Relaxed structures: Ir3Pt

In Ir3Pt, one Pt atom in 8 was replaced by Fe, Ni or Pd. All runs used one cell of 32 atoms, in which the atoms and the lattice relaxed.

Ir3Pt (P4/mmm), relaxed in BEEF-vdW (VASP):
{"group": "P4/mmm", "cell": {"a": 2.76, "c": 7.854}, "sites": [["Ir", "1a", 0, 0, 0], ["Ir", "2h", 0.5, 0.5, 0.2411], ["Pt", "1b", 0, 0, 0.5]]}

Ir3Pt (P4/mmm), relaxed in r2SCAN+rVV10 (our DFT code):
{"group": "P4/mmm", "cell": {"a": 2.722, "c": 7.743}, "sites": [["Ir", "1a", 0, 0, 0], ["Ir", "2h", 0.5, 0.5, 0.2416], ["Pt", "1b", 0, 0, 0.5]]}

Fe substituting for Pt in Ir3Pt (P4/mmm), 1 in 8, spin-polarized, relaxed in r2SCAN (our DFT code):
{"group": "I4/mmm", "cell": {"a": 7.721, "c": 15.46}, "sites": [["Fe", "2a", 0, 0, 0], ["Ir", "4d", 0, 0.5, 0.25], ["Ir", "4e", 0, 0, 0.2506], ["Ir", "8f", 0.25, 0.25, 0.25], ["Ir", "16n", 0, 0.2471, 0.1282], ["Ir", "16n", 0, 0.2509, 0.3716], ["Pt", "2b", 0, 0, 0.5], ["Pt", "4c", 0, 0.5, 0], ["Pt", "8h", 0.2451, 0.2451, 0]]}

Fe substituting for Pt in Ir3Pt (P4/mmm), 1 in 8, spin-polarized, relaxed in PBEsol (our DFT code):
{"group": "I4/mmm", "cell": {"a": 7.685, "c": 15.39}, "sites": [["Fe", "2a", 0, 0, 0], ["Ir", "4d", 0, 0.5, 0.25], ["Ir", "4e", 0, 0, 0.2505], ["Ir", "8f", 0.25, 0.25, 0.25], ["Ir", "16n", 0, 0.2469, 0.1276], ["Ir", "16n", 0, 0.2507, 0.3717], ["Pt", "2b", 0, 0, 0.5], ["Pt", "4c", 0, 0.5, 0], ["Pt", "8h", 0.2456, 0.2456, 0]]}

Fe substituting for Pt in Ir3Pt (P4/mmm), 1 in 8, spin-polarized, relaxed in BEEF-vdW (VASP):
{"group": "I4/mmm", "cell": {"a": 7.801, "c": 15.622}, "sites": [["Fe", "2a", 0, 0, 0], ["Ir", "4d", 0, 0.5, 0.25], ["Ir", "4e", 0, 0, 0.2506], ["Ir", "8f", 0.25, 0.25, 0.25], ["Ir", "16n", 0, 0.2468, 0.1281], ["Ir", "16n", 0, 0.2508, 0.3714], ["Pt", "2b", 0, 0, 0.5], ["Pt", "4c", 0, 0.5, 0], ["Pt", "8h", 0.2451, 0.2451, 0]]}

Fe substituting for Pt in Ir3Pt (P4/mmm), 1 in 8, spin-polarized, relaxed in r2SCAN+rVV10 (our DFT code):
{"group": "I4/mmm", "cell": {"a": 7.697, "c": 15.41}, "sites": [["Fe", "2a", 0, 0, 0], ["Ir", "4d", 0, 0.5, 0.25], ["Ir", "4e", 0, 0, 0.2506], ["Ir", "8f", 0.25, 0.25, 0.25], ["Ir", "16n", 0, 0.2471, 0.128], ["Ir", "16n", 0, 0.2508, 0.3717], ["Pt", "2b", 0, 0, 0.5], ["Pt", "4c", 0, 0.5, 0], ["Pt", "8h", 0.2452, 0.2452, 0]]}

Ni substituting for Pt in Ir3Pt (P4/mmm), 1 in 8, relaxed in r2SCAN (our DFT code):
{"group": "I4/mmm", "cell": {"a": 7.705, "c": 15.473}, "sites": [["Ir", "4d", 0, 0.5, 0.25], ["Ir", "4e", 0, 0, 0.2501], ["Ir", "8f", 0.25, 0.25, 0.25], ["Ir", "16n", 0, 0.2477, 0.1281], ["Ir", "16n", 0, 0.2506, 0.3711], ["Ni", "2a", 0, 0, 0], ["Pt", "2b", 0, 0, 0.5], ["Pt", "4c", 0, 0.5, 0], ["Pt", "8h", 0.2456, 0.2456, 0]]}

Ni substituting for Pt in Ir3Pt (P4/mmm), 1 in 8, relaxed in PBEsol (our DFT code):
{"group": "I4/mmm", "cell": {"a": 7.674, "c": 15.409}, "sites": [["Ir", "4d", 0, 0.5, 0.25], ["Ir", "4e", 0, 0, 0.2501], ["Ir", "8f", 0.25, 0.25, 0.25], ["Ir", "16n", 0, 0.2478, 0.1279], ["Ir", "16n", 0, 0.2506, 0.3714], ["Ni", "2a", 0, 0, 0], ["Pt", "2b", 0, 0, 0.5], ["Pt", "4c", 0, 0.5, 0], ["Pt", "8h", 0.2459, 0.2459, 0]]}

Ni substituting for Pt in Ir3Pt (P4/mmm), 1 in 8, relaxed in BEEF-vdW (VASP):
{"group": "I4/mmm", "cell": {"a": 7.789, "c": 15.643}, "sites": [["Ir", "4d", 0, 0.5, 0.25], ["Ir", "4e", 0, 0, 0.2502], ["Ir", "8f", 0.25, 0.25, 0.25], ["Ir", "16n", 0, 0.2477, 0.1283], ["Ir", "16n", 0, 0.2506, 0.3711], ["Ni", "2a", 0, 0, 0], ["Pt", "2b", 0, 0, 0.5], ["Pt", "4c", 0, 0.5, 0], ["Pt", "8h", 0.2456, 0.2456, 0]]}

Ni substituting for Pt in Ir3Pt (P4/mmm), 1 in 8, relaxed in r2SCAN+rVV10 (our DFT code):
{"group": "I4/mmm", "cell": {"a": 7.682, "c": 15.421}, "sites": [["Ir", "4d", 0, 0.5, 0.25], ["Ir", "4e", 0, 0, 0.2501], ["Ir", "8f", 0.25, 0.25, 0.25], ["Ir", "16n", 0, 0.2477, 0.128], ["Ir", "16n", 0, 0.2506, 0.3713], ["Ni", "2a", 0, 0, 0], ["Pt", "2b", 0, 0, 0.5], ["Pt", "4c", 0, 0.5, 0], ["Pt", "8h", 0.2457, 0.2457, 0]]}

Pd substituting for Pt in Ir3Pt (P4/mmm), 1 in 8, relaxed in r2SCAN (our DFT code):
{"group": "I4/mmm", "cell": {"a": 7.72, "c": 15.529}, "sites": [["Ir", "4d", 0, 0.5, 0.25], ["Ir", "4e", 0, 0, 0.2497], ["Ir", "8f", 0.25, 0.25, 0.25], ["Ir", "16n", 0, 0.2501, 0.1293], ["Ir", "16n", 0, 0.2503, 0.3707], ["Pd", "2a", 0, 0, 0], ["Pt", "2b", 0, 0, 0.5], ["Pt", "4c", 0, 0.5, 0], ["Pt", "8h", 0.25, 0.25, 0.5]]}

Pd substituting for Pt in Ir3Pt (P4/mmm), 1 in 8, relaxed in PBEsol (our DFT code):
{"group": "I4/mmm", "cell": {"a": 7.688, "c": 15.463}, "sites": [["Ir", "4d", 0, 0.5, 0.25], ["Ir", "4e", 0, 0, 0.2498], ["Ir", "8f", 0.25, 0.25, 0.25], ["Ir", "16n", 0, 0.25, 0.129], ["Ir", "16n", 0, 0.2502, 0.371], ["Pd", "2a", 0, 0, 0], ["Pt", "2b", 0, 0, 0.5], ["Pt", "4c", 0, 0.5, 0], ["Pt", "8h", 0.2499, 0.2499, 0]]}

Pd substituting for Pt in Ir3Pt (P4/mmm), 1 in 8, relaxed in BEEF-vdW (VASP):
{"group": "I4/mmm", "cell": {"a": 7.805, "c": 15.702}, "sites": [["Ir", "4d", 0, 0.5, 0.25], ["Ir", "4e", 0, 0, 0.2498], ["Ir", "8f", 0.25, 0.25, 0.25], ["Ir", "16n", 0, 0.2501, 0.1295], ["Ir", "16n", 0, 0.2503, 0.3706], ["Pd", "2a", 0, 0, 0], ["Pt", "2b", 0, 0, 0.5], ["Pt", "4c", 0, 0.5, 0], ["Pt", "8h", 0.25, 0.25, 0]]}

Pd substituting for Pt in Ir3Pt (P4/mmm), 1 in 8, relaxed in r2SCAN+rVV10 (our DFT code):
{"group": "I4/mmm", "cell": {"a": 7.697, "c": 15.476}, "sites": [["Ir", "4d", 0, 0.5, 0.25], ["Ir", "4e", 0, 0, 0.2498], ["Ir", "8f", 0.25, 0.25, 0.25], ["Ir", "16n", 0, 0.25, 0.1291], ["Ir", "16n", 0, 0.2503, 0.3709], ["Pd", "2a", 0, 0, 0], ["Pt", "2b", 0, 0, 0.5], ["Pt", "4c", 0, 0.5, 0], ["Pt", "8h", 0.25, 0.25, 0]]}
